Relaxed structures from a DFT study of interstitial Li in Ga2O3 (C2/m)

They can include metastable forms and reference structures, such as a clean host or a free molecule. Learned potentials proposed many of the starting structures, and made any amorphous part.

A periodic cell (Ga32LiO48, charge +1), relaxed in r2SCAN:
81
Lattice="7.5168 1.5199 -5.6385 -6.1282 7.5993 -0.0024 4.7396 7.5993 5.6432" pbc="T T T"
O 3.443 6.108 -5.309
Ga 5.286 3.037 -4.625
Ga 5.297 6.111 -4.618
O 7.182 3.032 -4.328
O 1.057 7.529 -4.322
Ga 1.976 9.065 -4.074
Ga 2.103 6.042 -4.013
O 4.94 1.5 -3.477
O 4.943 4.574 -3.48
O 4.957 7.633 -3.45
Li 3.538 10.62 -2.728
O 2.486 9.162 -2.275
O 2.491 12.089 -2.276
O 2.598 3.042 -2.2
O 2.572 6.078 -2.24
O 8.738 7.568 -2.237
Ga 5.386 4.568 -1.703
Ga -0.697 6.065 -1.699
Ga 5.453 7.589 -1.686
Ga -0.752 9.087 -1.699
Ga 5.661 10.649 -1.564
O 0.304 4.547 -1.406
O 6.432 6.058 -1.416
O 0.294 7.595 -1.423
O 6.503 9.065 -1.365
O 0.209 10.627 -1.408
O 6.503 12.232 -1.361
Ga 2.206 4.565 -1.059
Ga 8.339 6.058 -1.093
Ga 2.203 7.599 -1.097
Ga 8.396 9.091 -1.07
Ga 2.198 1.529 -1.038
Ga 2.037 10.631 -0.952
O 4.105 10.63 -0.482
O 4.087 4.571 -0.369
O -2.029 6.107 -0.38
O 4.092 7.619 -0.408
O 10.241 9.105 -0.383
O 4.09 13.638 -0.407
O -2.04 9.12 -0.345
O 2.05 6.082 0.315
O 8.177 7.572 0.327
O 2.032 9.12 0.315
O 8.171 10.639 0.327
O 2.036 12.15 0.312
O 2.04 3.024 0.382
O -4.093 7.634 0.378
Ga 3.932 6.089 1.017
Ga -2.153 7.598 1.015
Ga 3.944 9.115 0.985
Ga -2.149 10.665 1.014
Ga 3.944 12.147 0.992
Ga 3.897 15.163 1.018
O -0.321 4.615 1.334
O 5.84 6.101 1.35
O -0.255 7.603 1.342
O 5.847 9.129 1.339
O -0.244 10.669 1.334
O 5.847 12.124 1.339
Ga 0.591 3.073 1.567
Ga 0.739 6.094 1.634
Ga 6.847 7.613 1.646
Ga 0.71 9.131 1.653
Ga 6.864 10.626 1.672
Ga 0.721 12.197 1.655
O 3.564 10.629 2.133
O 3.592 4.562 2.185
O 3.558 7.61 2.159
O -2.349 9.136 2.247
O 3.557 13.644 2.171
O 1.182 9.124 3.423
O 1.229 12.192 3.411
O 1.193 15.226 3.424
Ga 4.047 7.615 3.928
Ga 4.035 10.641 3.913
Ga -2.067 12.19 3.954
O 5.041 9.133 4.227
O -1.071 13.708 4.241
Ga 0.879 10.672 4.569
Ga 0.836 13.703 4.571
O 2.725 10.653 5.253

A periodic cell (Ga32LiO48, charge +1), relaxed in r2SCAN:
81
Lattice="7.5168 1.5199 -5.6385 -6.1282 7.5993 -0.0024 4.7396 7.5993 5.6432" pbc="T T T"
O 3.438 6.107 -5.298
Ga 5.283 3.037 -4.616
Ga 5.295 6.11 -4.609
O 7.175 3.031 -4.315
O 1.056 7.538 -4.312
Ga 1.981 9.074 -4.055
Ga 2.095 6.046 -4.004
O 4.927 1.5 -3.468
O 4.933 4.575 -3.473
O 4.947 7.631 -3.438
Li 3.563 10.62 -2.597
O 2.472 9.165 -2.255
O 2.477 12.086 -2.255
O 2.591 3.042 -2.191
O 2.564 6.08 -2.23
O 8.732 7.566 -2.229
Ga 5.37 4.572 -1.696
Ga -0.707 6.065 -1.688
Ga 5.442 7.587 -1.675
Ga -0.769 9.084 -1.691
Ga 5.681 10.649 -1.552
O 0.296 4.548 -1.395
O 6.421 6.057 -1.401
O 0.282 7.596 -1.413
O 6.501 9.057 -1.353
O 0.185 10.627 -1.398
O 6.502 12.238 -1.351
Ga 2.197 4.566 -1.05
Ga 8.329 6.059 -1.082
Ga 2.191 7.598 -1.086
Ga 8.394 9.087 -1.059
Ga 2.19 1.53 -1.03
Ga 2.002 10.633 -0.931
O 4.102 10.631 -0.49
O 4.076 4.573 -0.357
O -2.035 6.105 -0.367
O 4.081 7.62 -0.397
O 10.236 9.105 -0.373
O 4.082 13.639 -0.396
O -2.051 9.12 -0.331
O 2.04 6.085 0.325
O 8.172 7.57 0.337
O 2.023 9.123 0.328
O 8.165 10.638 0.336
O 2.026 12.149 0.327
O 2.033 3.027 0.389
O -4.098 7.628 0.384
Ga 3.922 6.089 1.028
Ga -2.167 7.599 1.03
Ga 3.94 9.116 0.99
Ga -2.163 10.663 1.027
Ga 3.937 12.147 0.997
Ga 3.895 15.164 1.031
O -0.324 4.606 1.35
O 5.842 9.129 1.348
O -0.255 10.668 1.344
O 5.841 12.125 1.348
O 5.831 6.102 1.362
O -0.267 7.602 1.355
Ga 0.596 3.064 1.587
Ga 0.726 6.092 1.644
Ga 6.841 7.613 1.656
Ga 0.7 9.129 1.664
Ga 6.86 10.627 1.681
Ga 0.709 12.197 1.671
O 3.562 10.629 2.139
O 3.58 4.561 2.196
O 3.552 7.613 2.169
O 3.555 13.644 2.18
O -2.369 9.135 2.263
O 1.167 9.123 3.434
O 1.227 12.192 3.424
O 1.187 15.225 3.434
Ga 4.043 7.615 3.938
Ga 4.031 10.641 3.92
Ga -2.078 12.191 3.964
O 5.036 9.133 4.238
O -1.078 13.707 4.247
Ga 0.877 10.674 4.583
Ga 0.827 13.703 4.585
O 2.721 10.649 5.261

A periodic cell (Ga32LiO48, charge +1), relaxed in r2SCAN:
81
Lattice="7.5168 1.5199 -5.6385 -6.1282 7.5993 -0.0024 4.7396 7.5993 5.6432" pbc="T T T"
O 3.452 6.073 -5.257
Ga 5.347 3.056 -4.59
Ga 5.326 6.078 -4.565
O 7.246 3.048 -4.226
O 1.115 7.632 -4.24
Ga 8.244 4.565 -3.924
Ga 2.116 6.114 -3.943
Ga 2.124 9.138 -3.915
O 4.955 1.539 -3.439
O 4.97 4.557 -3.415
O 4.939 7.593 -3.41
O 2.606 3.078 -2.162
O 2.606 6.134 -2.171
O 8.69 7.616 -2.181
O 2.599 12.17 -2.156
O 2.601 9.15 -2.138
Ga -0.703 9.152 -1.668
Ga 5.444 4.569 -1.635
Ga -0.683 6.139 -1.631
Ga 5.436 7.583 -1.649
Ga 5.448 10.646 -1.649
Ga 5.418 13.678 -1.632
O 0.367 4.657 -1.316
O 6.446 6.081 -1.336
O 0.316 7.654 -1.342
O 6.403 9.11 -1.328
O 0.314 10.65 -1.338
O 6.413 12.173 -1.332
Ga 2.262 1.544 -1.011
Ga 2.266 4.616 -1.016
Ga 8.353 6.093 -1.011
Ga 2.219 7.631 -0.995
Ga 8.308 9.111 -1.011
Ga 2.217 10.663 -0.988
O 10.248 9.154 -0.382
O 4.113 4.606 -0.318
O -2.02 6.074 -0.33
O 4.121 7.627 -0.307
O -2.01 9.142 -0.326
O 4.125 10.661 -0.31
O 4.106 13.698 -0.313
O 2.049 3.073 0.386
O 2.07 6.139 0.409
O -4.082 7.608 0.385
O 8.198 7.612 0.377
O 8.199 10.659 0.352
O 2.067 12.16 0.41
O 2.057 9.147 0.463
Ga 4.094 9.147 0.963
Ga 3.945 6.122 1.104
Ga -2.23 7.594 1.072
Ga -2.229 10.685 1.074
Ga 3.953 12.179 1.101
Ga 3.952 15.214 1.06
O -0.285 4.551 1.4
O 5.851 6.12 1.428
O -0.335 7.558 1.364
O 5.932 9.154 1.412
O -0.336 10.71 1.372
O 5.861 12.184 1.431
Ga 0.528 9.133 1.57
Ga 0.707 6.073 1.684
Ga 6.89 7.615 1.705
Ga 6.903 10.688 1.702
Ga 0.71 12.192 1.692
O 3.549 4.608 2.243
O -2.543 9.137 2.22
O 3.585 13.701 2.242
O 3.654 7.686 2.288
O 3.657 10.617 2.287
Li 2.662 9.15 2.855
O 0.988 9.126 3.401
O 1.209 12.145 3.454
O 1.209 15.206 3.48
Ga 4.191 7.573 4.082
Ga 4.192 10.723 4.081
O 5.102 9.146 4.329
O -1.031 13.632 4.309
Ga 0.794 10.664 4.63
Ga 0.868 13.667 4.62
O 2.739 10.624 5.263

A periodic cell (Ga64LiO96, charge +1), relaxed in r2SCAN:
161
Lattice="0 -12.1589 0 10.8679 0 5.6456 -2.7772 -6.0795 11.2817" pbc="T T T"
O -0.333 -7.554 1.369
O -0.301 -4.563 1.382
O -0.335 -1.574 1.367
Ga 0.594 -12.204 1.601
Ga 0.596 -9.083 1.602
Ga 0.71 -6.066 1.667
Ga 0.709 -3.061 1.666
O 3.569 -7.613 2.209
O 3.551 -4.559 2.201
O 3.567 -1.504 2.209
O 3.738 -10.637 2.274
Li 2.132 -10.653 2.951
O 1.1 -12.11 3.402
O 1.105 -9.182 3.403
O 1.179 -6.091 3.439
O 1.178 -3.038 3.438
Ga 4.041 -7.584 3.979
Ga 4.024 -4.558 3.976
Ga 4.042 -1.533 3.978
Ga 4.247 -10.636 4.098
O 5.094 -12.215 4.302
O 5.095 -9.06 4.303
O 5.031 -6.069 4.268
O 5.032 -3.048 4.266
Ga 0.807 -13.683 4.584
Ga 6.993 -12.183 4.596
Ga 6.994 -9.096 4.598
Ga 0.808 -7.605 4.586
Ga 6.943 -6.068 4.597
Ga 0.814 -4.564 4.604
Ga 6.943 -3.052 4.596
Ga 0.645 -10.643 4.739
O 2.707 -10.644 5.198
O 2.687 -13.658 5.268
O 8.843 -12.169 5.295
O 8.844 -9.112 5.295
O 2.686 -7.627 5.267
O 8.825 -6.071 5.296
O 2.695 -4.563 5.291
O 8.824 -3.051 5.295
O 0.623 -12.155 6.001
O 6.766 -10.641 5.995
O 0.623 -9.127 6
O 6.774 -7.588 6
O 0.645 -6.091 5.997
O 6.767 -4.562 5.999
O 0.645 -3.032 5.995
O 6.773 -1.536 5.999
Ga 2.54 -12.162 6.67
Ga 8.626 -10.641 6.69
Ga 2.54 -9.121 6.671
Ga 8.631 -7.577 6.695
Ga 2.522 -6.079 6.694
Ga 8.654 -4.562 6.697
Ga 2.524 -3.044 6.692
Ga 8.629 -1.548 6.694
O -1.685 -13.69 7.022
O 4.442 -12.155 7.006
O -1.682 -10.64 7.017
O 10.53 -10.642 6.999
O 4.442 -9.132 7.006
O -1.685 -7.591 7.022
O 4.428 -6.088 7.01
O -1.678 -4.561 7.024
O 4.429 -3.041 7.01
Ga -0.679 -15.204 7.318
Ga 5.434 -13.684 7.305
Ga -0.711 -12.169 7.334
Ga 5.449 -10.644 7.326
Ga -0.71 -9.112 7.333
Ga 5.434 -7.604 7.305
Ga -0.68 -6.076 7.319
Ga 5.428 -4.564 7.303
O 2.163 -13.673 7.833
O 8.288 -12.172 7.84
O 2.17 -10.641 7.813
O 8.289 -9.113 7.84
O 2.162 -7.611 7.833
O 8.284 -6.072 7.861
O 2.154 -4.561 7.851
O 8.283 -3.054 7.861
O -0.21 -15.203 9.098
O 5.907 -13.676 9.079
O -0.204 -12.163 9.09
O 5.92 -10.641 9.094
O -0.203 -9.117 9.089
O 5.906 -7.607 9.079
O -0.21 -6.077 9.099
O 5.9 -4.562 9.077
Ga 2.642 -13.679 9.609
Ga 8.726 -12.184 9.617
Ga 2.633 -10.641 9.601
Ga 8.726 -9.104 9.617
Ga 2.643 -7.603 9.608
Ga 8.779 -6.08 9.627
Ga 2.646 -4.561 9.619
Ga 8.778 -3.049 9.627
O 3.637 -15.198 9.905
O 9.772 -13.675 9.903
O 3.634 -12.157 9.898
O 9.691 -10.643 9.915
O 3.633 -9.126 9.898
O 9.773 -7.612 9.902
O 3.636 -6.084 9.905
O 9.782 -4.564 9.915
Ga 5.552 -15.2 10.237
Ga -0.57 -13.681 10.246
Ga 5.54 -12.162 10.249
Ga -0.572 -10.64 10.241
Ga 5.54 -9.12 10.249
Ga -0.569 -7.599 10.245
Ga 5.552 -6.082 10.237
Ga -0.575 -16.719 10.258
O 7.444 -15.2 10.931
O 1.314 -13.689 10.931
O 7.426 -12.167 10.943
O 1.31 -10.641 10.926
O 7.426 -9.116 10.943
O 1.314 -7.593 10.931
O 7.445 -6.083 10.931
O 1.321 -16.721 10.955
O 5.386 -13.681 11.637
O -0.74 -12.166 11.642
O 5.377 -10.64 11.644
O -0.739 -9.113 11.641
O 5.386 -7.6 11.636
O 5.394 -4.562 11.631
O -0.744 -15.223 11.687
O -0.745 -6.054 11.687
Ga 1.193 -15.184 12.32
Ga 7.271 -13.683 12.332
Ga 1.147 -12.159 12.328
Ga 7.266 -10.64 12.336
Ga 1.146 -9.118 12.328
Ga 7.27 -7.598 12.332
Ga 1.194 -6.093 12.317
Ga 7.28 -4.561 12.322
O 3.084 -15.193 12.66
O 3.049 -12.162 12.66
O 3.048 -9.116 12.661
O 3.084 -6.086 12.661
Ga 4.074 -16.719 12.946
Ga 4.042 -10.639 12.948
Ga 4.068 -13.668 12.953
Ga 4.069 -7.611 12.952
O 6.91 -15.204 13.487
O 6.923 -12.162 13.496
O 6.923 -9.118 13.496
O 6.91 -6.077 13.487
O 4.522 -16.718 14.728
O 4.554 -13.66 14.721
O 4.527 -10.639 14.716
O 4.555 -7.618 14.721
Ga 7.392 -15.198 15.254
Ga 7.385 -12.158 15.273
Ga 7.385 -9.117 15.273
Ga 7.392 -6.079 15.254
O 8.388 -16.718 15.56
O 8.391 -13.68 15.567
O 8.389 -10.637 15.559
O 8.391 -7.595 15.567

A periodic cell (Ga64LiO96, charge +1), relaxed in r2SCAN:
161
Lattice="0 -12.1589 0 10.8679 0 5.6456 -2.7772 -6.0795 11.2817" pbc="T T T"
O -0.292 -10.631 1.379
O -0.291 -7.608 1.376
Ga 0.52 -3.041 1.548
Ga 0.698 -12.147 1.665
Ga 0.715 -9.12 1.667
Ga 0.698 -6.092 1.663
O 3.561 -10.641 2.205
O 3.56 -7.588 2.205
O 3.629 -1.568 2.25
O 3.626 -4.499 2.25
Li 2.641 -3.032 2.804
O 1.172 -12.173 3.435
O 1.189 -9.12 3.441
O 1.167 -6.066 3.433
O 0.996 -3.041 3.374
Ga 4.03 -10.616 3.976
Ga 4.031 -7.615 3.976
Ga 4.158 -4.605 4.048
Ga 4.158 -1.465 4.048
O 5.082 -12.097 4.278
O 5.043 -9.116 4.262
O 5.081 -6.133 4.277
O 5.078 -3.035 4.287
Ga 0.766 -13.662 4.609
Ga 6.986 -12.131 4.596
Ga 0.816 -10.639 4.595
Ga 6.957 -9.117 4.593
Ga 0.816 -7.598 4.595
Ga 6.985 -6.102 4.596
Ga 0.767 -4.576 4.606
Ga 6.984 -3.037 4.6
O 2.71 -13.706 5.233
O 2.709 -4.533 5.232
O 8.839 -12.145 5.291
O 2.702 -10.645 5.283
O 8.843 -9.117 5.292
O 2.703 -7.591 5.283
O 8.838 -6.089 5.29
O 8.842 -3.037 5.294
O 0.65 -12.164 5.995
O 6.786 -10.628 5.995
O 0.653 -9.116 5.997
O 6.786 -7.608 5.995
O 0.65 -6.069 5.994
O 6.767 -4.566 5.993
O 0.643 -3.036 5.971
O 6.768 -1.51 5.994
Ga 2.533 -12.157 6.679
Ga 8.666 -10.627 6.695
Ga 2.536 -9.117 6.686
Ga 8.666 -7.609 6.694
Ga 2.534 -6.077 6.678
Ga 8.621 -4.578 6.693
Ga 2.54 -3.037 6.667
Ga 8.621 -1.499 6.694
O -1.675 -13.674 7.02
O 4.441 -12.163 7.002
O -1.672 -10.633 7.027
O 4.443 -9.12 7.011
O -1.672 -7.601 7.027
O 4.442 -6.076 7.002
O -1.675 -4.56 7.02
O 10.521 -4.611 6.985
O 4.446 -3.04 7.007
O 10.521 -1.469 6.989
Ga -0.683 -15.197 7.306
Ga 5.442 -13.679 7.317
Ga -0.681 -12.155 7.316
Ga 5.447 -10.641 7.297
Ga -0.671 -9.117 7.32
Ga 5.447 -7.599 7.297
Ga -0.68 -6.079 7.316
Ga 5.442 -4.559 7.317
O 2.175 -13.68 7.825
O 8.278 -12.142 7.85
O 2.168 -10.64 7.837
O 2.169 -7.594 7.836
O 8.28 -6.095 7.849
O 2.176 -4.554 7.824
O 8.306 -3.039 7.843
O 8.304 -9.118 7.856
O -0.191 -15.197 9.074
O 5.921 -13.68 9.084
O -0.199 -12.148 9.09
O 5.908 -10.64 9.075
O -0.203 -9.117 9.105
O 5.908 -7.595 9.075
O -0.199 -6.085 9.09
O 5.921 -4.554 9.084
Ga 2.642 -13.68 9.607
Ga 8.76 -12.147 9.62
Ga 2.671 -10.644 9.595
Ga 8.787 -9.119 9.624
Ga 2.671 -7.589 9.595
Ga 8.761 -6.091 9.619
Ga 2.642 -4.553 9.606
Ga 8.757 -3.038 9.624
O 3.641 -15.196 9.9
O 9.745 -13.671 9.911
O 3.647 -12.166 9.904
O 9.781 -10.642 9.91
O 3.645 -9.117 9.909
O 9.781 -7.596 9.912
O 3.647 -6.067 9.903
O 9.745 -4.565 9.912
Ga -0.561 -16.714 10.233
Ga 5.55 -15.196 10.248
Ga -0.56 -13.679 10.231
Ga 5.559 -12.159 10.24
Ga 5.564 -9.117 10.235
Ga -0.575 -7.596 10.25
Ga 5.559 -6.074 10.239
Ga -0.575 -10.636 10.25
O 1.318 -16.725 10.93
O 7.436 -15.196 10.94
O 1.318 -13.667 10.929
O 7.443 -12.156 10.936
O 1.339 -10.632 10.929
O 7.452 -9.118 10.928
O 1.338 -7.601 10.928
O 7.443 -6.078 10.935
O -0.733 -15.195 11.634
O 5.385 -13.674 11.641
O 5.401 -10.641 11.63
O 5.401 -7.592 11.629
O 5.385 -4.558 11.641
O -0.724 -12.132 11.657
O -0.738 -9.115 11.709
O -0.725 -6.099 11.656
Ga 1.297 -9.115 12.198
Ga 1.149 -15.194 12.32
Ga 7.278 -13.676 12.334
Ga 1.152 -12.153 12.341
Ga 7.287 -10.638 12.324
Ga 7.288 -7.596 12.324
Ga 1.153 -6.076 12.341
Ga 7.278 -4.558 12.334
O 3.049 -15.195 12.658
O 3.055 -12.146 12.672
O 3.127 -9.115 12.658
O 3.055 -6.083 12.671
Ga 4.053 -16.711 12.946
Ga 4.052 -13.678 12.946
Ga 4.098 -10.652 12.953
Ga 4.098 -7.577 12.953
O 6.93 -15.196 13.494
O 6.924 -12.152 13.493
O 6.91 -9.117 13.48
O 6.924 -6.081 13.493
O 4.552 -16.704 14.711
O 4.552 -13.687 14.71
O 4.54 -10.645 14.73
O 4.54 -7.587 14.73
Ga 7.384 -9.115 15.247
Ga 7.402 -15.194 15.268
Ga 7.399 -12.155 15.266
Ga 7.399 -6.075 15.266
O 8.402 -16.718 15.56
O 8.402 -13.671 15.56
O 8.391 -10.627 15.561
O 8.391 -7.603 15.563

A periodic cell (Ga64LiO96, charge +1), relaxed in r2SCAN:
161
Lattice="0 -12.1589 0 10.8679 0 5.6456 -2.7772 -6.0795 11.2817" pbc="T T T"
O -0.325 -7.561 1.372
O -0.297 -4.564 1.383
O -0.326 -1.567 1.37
Ga 0.608 -12.196 1.609
Ga 0.61 -9.091 1.611
Ga 0.711 -6.069 1.669
Ga 0.711 -3.059 1.667
O 3.568 -7.613 2.212
O 3.554 -4.56 2.203
O 3.565 -1.506 2.212
O 3.729 -10.638 2.281
Li 2.161 -10.653 3.061
O 1.092 -12.108 3.413
O 1.096 -9.185 3.414
O 1.18 -6.093 3.441
O 1.179 -3.037 3.441
Ga 4.042 -7.583 3.981
Ga 4.028 -4.559 3.977
Ga 4.043 -1.535 3.98
Ga 4.273 -10.638 4.099
O 5.103 -12.222 4.303
O 5.103 -9.055 4.305
O 5.034 -6.07 4.27
O 5.034 -3.049 4.268
Ga 0.804 -13.683 4.586
Ga 7 -12.186 4.598
Ga 7.001 -9.096 4.599
Ga 0.806 -7.606 4.588
Ga 6.946 -6.07 4.599
Ga 0.816 -4.565 4.604
Ga 6.946 -3.053 4.598
Ga 0.617 -10.644 4.75
O 2.712 -10.645 5.18
O 2.688 -13.655 5.268
O 8.849 -12.17 5.295
O 8.849 -9.114 5.295
O 2.687 -7.631 5.269
O 8.829 -6.072 5.297
O 2.698 -4.563 5.293
O 8.829 -3.053 5.296
O 0.622 -12.154 6.004
O 6.771 -10.642 5.995
O 0.622 -9.13 6.004
O 6.781 -7.587 6.002
O 0.647 -6.093 5.998
O 6.77 -4.563 6
O 0.647 -3.033 5.996
O 6.781 -1.538 6
Ga 2.546 -12.164 6.665
Ga 8.632 -10.642 6.691
Ga 2.546 -9.122 6.667
Ga 8.641 -7.579 6.695
Ga 2.525 -6.082 6.696
Ga 8.657 -4.564 6.697
Ga 2.526 -3.045 6.694
Ga 8.639 -1.548 6.694
O -1.685 -13.691 7.024
O 4.448 -12.157 7.005
O -1.682 -10.641 7.018
O 10.533 -10.642 7
O 4.447 -9.134 7.005
O -1.685 -7.592 7.024
O 4.432 -6.09 7.011
O -1.678 -4.562 7.025
O 4.433 -3.041 7.011
Ga -0.679 -15.205 7.318
Ga 5.441 -13.685 7.305
Ga -0.711 -12.171 7.337
Ga 5.454 -10.645 7.326
Ga -0.711 -9.112 7.337
Ga 5.44 -7.605 7.305
Ga -0.679 -6.078 7.319
Ga 5.431 -4.566 7.304
O 2.167 -13.672 7.833
O 8.286 -12.173 7.837
O 2.178 -10.643 7.806
O 8.286 -9.113 7.838
O 2.166 -7.613 7.833
O 8.289 -6.074 7.861
O 2.158 -4.563 7.852
O 8.288 -3.054 7.861
O -0.207 -15.203 9.098
O 5.909 -13.677 9.08
O -0.201 -12.164 9.092
O 5.922 -10.643 9.095
O -0.2 -9.118 9.091
O 5.908 -7.608 9.08
O -0.207 -6.079 9.098
O 5.902 -4.563 9.078
Ga 2.642 -13.68 9.609
Ga 8.718 -12.189 9.614
Ga 2.633 -10.643 9.597
Ga 8.718 -9.1 9.615
Ga 2.643 -7.604 9.61
Ga 8.779 -6.08 9.629
Ga 2.647 -4.562 9.622
Ga 8.778 -3.051 9.628
O 3.638 -15.199 9.907
O 9.769 -13.676 9.905
O 3.634 -12.158 9.897
O 9.674 -10.644 9.915
O 3.634 -9.127 9.897
O 9.77 -7.613 9.905
O 3.638 -6.085 9.906
O 9.783 -4.565 9.917
Ga 5.553 -15.201 10.238
Ga -0.568 -13.683 10.25
Ga -0.57 -10.641 10.243
Ga -0.567 -7.6 10.249
Ga 5.553 -6.083 10.238
Ga -0.571 -16.72 10.257
Ga 5.539 -12.164 10.251
Ga 5.539 -9.121 10.251
O 7.444 -15.202 10.932
O 1.316 -13.689 10.933
O 7.423 -12.17 10.945
O 1.314 -10.642 10.925
O 7.424 -9.115 10.944
O 1.316 -7.595 10.933
O 7.445 -6.084 10.932
O 1.322 -16.722 10.957
O 5.385 -13.684 11.638
O -0.738 -12.166 11.643
O 5.377 -10.642 11.645
O -0.737 -9.115 11.643
O 5.385 -7.6 11.638
O 5.394 -4.563 11.632
O -0.74 -15.221 11.685
O -0.741 -6.058 11.684
Ga 1.189 -15.187 12.324
Ga 7.27 -13.685 12.334
Ga 1.148 -12.161 12.329
Ga 7.266 -10.642 12.337
Ga 1.148 -9.119 12.329
Ga 7.27 -7.599 12.333
Ga 1.19 -6.092 12.322
Ga 7.28 -4.563 12.324
O 3.082 -15.196 12.665
O 3.05 -12.164 12.662
O 3.049 -9.117 12.663
O 3.081 -6.086 12.665
Ga 4.074 -16.721 12.947
Ga 4.067 -13.671 12.955
Ga 4.043 -10.641 12.95
Ga 4.067 -7.611 12.954
O 6.912 -15.206 13.489
O 6.924 -12.163 13.497
O 6.923 -9.12 13.497
O 6.911 -6.078 13.489
O 4.522 -16.72 14.729
O 4.559 -13.66 14.722
O 4.529 -10.641 14.719
O 4.56 -7.62 14.721
Ga 7.398 -15.2 15.255
Ga 7.388 -12.159 15.273
Ga 7.388 -9.119 15.273
Ga 7.398 -6.08 15.255
O 8.393 -16.72 15.561
O 8.394 -13.681 15.566
O 8.392 -10.639 15.559
O 8.395 -7.599 15.566

A periodic cell (Ga32LiO48, charge +1), relaxed in r2SCAN:
81
Lattice="7.5168 1.5199 -5.6385 -6.1282 7.5993 -0.0024 4.7396 7.5993 5.6432" pbc="T T T"
O 3.409 6.109 -5.246
Ga 5.307 3.069 -4.647
Ga 5.311 6.095 -4.556
O 7.194 3.029 -4.253
O 1.06 7.595 -4.236
Ga 8.18 4.565 -3.98
Ga 2.047 6.065 -3.964
Ga 2.071 9.112 -3.97
O 4.797 1.506 -3.609
O 4.955 4.551 -3.421
O 4.984 7.62 -3.408
O 2.602 3.021 -2.168
O 2.525 6.072 -2.191
O 8.663 7.606 -2.188
O 2.546 9.108 -2.193
O 2.501 12.136 -2.203
Ga -0.967 9.102 -1.902
Ga -0.714 6.088 -1.658
Ga 5.411 4.523 -1.645
Ga 5.435 7.592 -1.628
Ga 5.415 10.644 -1.641
O 0.283 4.559 -1.393
O 6.395 6.05 -1.35
O 0.193 7.689 -1.376
O 6.422 9.129 -1.359
O 0.189 10.52 -1.376
O 6.426 12.162 -1.376
Ga 8.303 6.062 -1.054
Ga 2.176 7.59 -1.06
Ga 2.168 10.627 -1.06
Ga 2.151 1.525 -0.992
Ga 2.189 4.551 -1.02
Ga 8.309 9.09 -0.962
O 10.22 9.09 -0.353
O 4.077 13.648 -0.366
O 4.089 4.548 -0.316
O -2.03 6.102 -0.321
O 4.076 7.602 -0.344
O -2.008 9.122 -0.337
O 4.069 10.622 -0.345
Li -0.029 9.107 0.015
O 2.009 6.089 0.346
O 8.133 7.552 0.348
O 1.999 12.132 0.348
O 2.021 3.034 0.374
O -4.099 7.614 0.372
O 1.98 9.114 0.365
O 8.136 10.667 0.386
Ga 3.908 6.086 1.049
Ga 3.947 9.111 1.022
Ga 3.92 15.149 0.982
Ga -2.202 7.609 1.09
Ga -2.209 10.646 1.087
Ga 3.89 12.136 1.052
O -0.298 4.588 1.382
O 5.815 6.078 1.422
O -0.221 7.716 1.409
O 5.835 9.106 1.408
O -0.227 10.55 1.406
O 5.805 12.134 1.391
Ga 0.687 6.114 1.675
Ga 6.84 7.586 1.697
Ga 6.827 10.631 1.709
Ga 0.683 12.149 1.685
Ga 0.934 9.138 1.925
O 3.572 4.565 2.22
O 3.497 7.615 2.197
O -2.58 9.128 2.222
O 3.489 10.607 2.204
O 3.549 13.672 2.204
O 1.162 12.164 3.465
O 1.223 15.23 3.467
O 1.302 9.132 3.635
Ga 4.011 7.606 3.964
Ga 3.997 10.65 3.976
Ga -2.078 12.172 3.991
O 5.004 9.131 4.262
O -1.094 13.703 4.279
Ga 0.819 13.699 4.618
Ga 0.789 10.686 4.687
O 2.704 10.684 5.324

A periodic cell (Ga32LiO48, charge +1), relaxed in HSE06:
81
Lattice="7.5168 1.5199 -5.6385 -6.1282 7.5993 -0.0024 4.7396 7.5993 5.6432" pbc="T T T"
O 3.445 6.109 -5.303
Ga 5.288 3.037 -4.626
Ga 5.3 6.11 -4.619
O 7.184 3.034 -4.329
O 1.064 7.54 -4.321
Ga 1.981 9.073 -4.073
Ga 2.101 6.053 -4.014
O 4.962 1.502 -3.475
O 4.968 4.575 -3.48
O 4.981 7.632 -3.452
Li 3.535 10.622 -2.714
O 2.489 9.172 -2.277
O 2.494 12.083 -2.277
O 2.569 3.044 -2.2
O 2.555 6.086 -2.24
O 8.711 7.567 -2.239
Ga 5.393 4.57 -1.703
Ga -0.693 6.072 -1.7
Ga 5.457 7.591 -1.686
Ga -0.744 9.093 -1.698
Ga 5.654 10.646 -1.569
O 0.297 4.555 -1.405
O 6.43 6.059 -1.412
O 0.293 7.601 -1.419
O 6.499 9.068 -1.363
O 0.213 10.63 -1.4
O 6.5 12.221 -1.361
Ga 2.201 4.571 -1.066
Ga 8.34 6.057 -1.096
Ga 2.206 7.603 -1.1
Ga 8.393 9.09 -1.07
Ga 2.19 1.528 -1.042
Ga 2.037 10.633 -0.935
O 4.117 10.631 -0.478
O 4.085 4.568 -0.377
O -2.031 6.11 -0.389
O 4.092 7.62 -0.413
O -2.04 9.119 -0.352
O 10.235 9.105 -0.394
O 4.09 13.636 -0.412
O 2.051 6.083 0.32
O 8.181 7.568 0.334
O 2.035 9.127 0.321
O 8.178 10.637 0.342
O 2.034 12.145 0.32
O 2.035 3.024 0.381
O -4.096 7.633 0.377
Ga 3.935 6.085 1.02
Ga -2.158 7.597 1.01
Ga 3.959 9.114 0.987
Ga -2.159 10.662 1.012
Ga 3.955 12.15 0.993
Ga 3.9 15.168 1.021
O -0.315 4.609 1.329
O 5.847 6.096 1.344
O -0.257 7.606 1.34
O 5.86 9.125 1.342
O -0.252 10.658 1.339
O 5.857 12.134 1.342
Ga 0.595 3.071 1.57
Ga 0.729 6.093 1.631
Ga 6.846 7.607 1.645
Ga 0.708 9.127 1.654
Ga 6.86 10.629 1.668
Ga 0.71 12.187 1.655
O 3.593 10.631 2.132
O 3.611 4.558 2.184
O 3.583 7.609 2.156
O -2.382 9.132 2.25
O 3.579 13.647 2.169
O 1.161 9.12 3.422
O 1.201 12.187 3.412
O 1.169 15.222 3.424
Ga 4.049 7.611 3.93
Ga 4.042 10.643 3.916
Ga -2.064 12.18 3.955
O 5.031 9.131 4.228
O -1.081 13.702 4.241
Ga 0.877 10.666 4.57
Ga 0.828 13.699 4.566
O 2.721 10.652 5.241
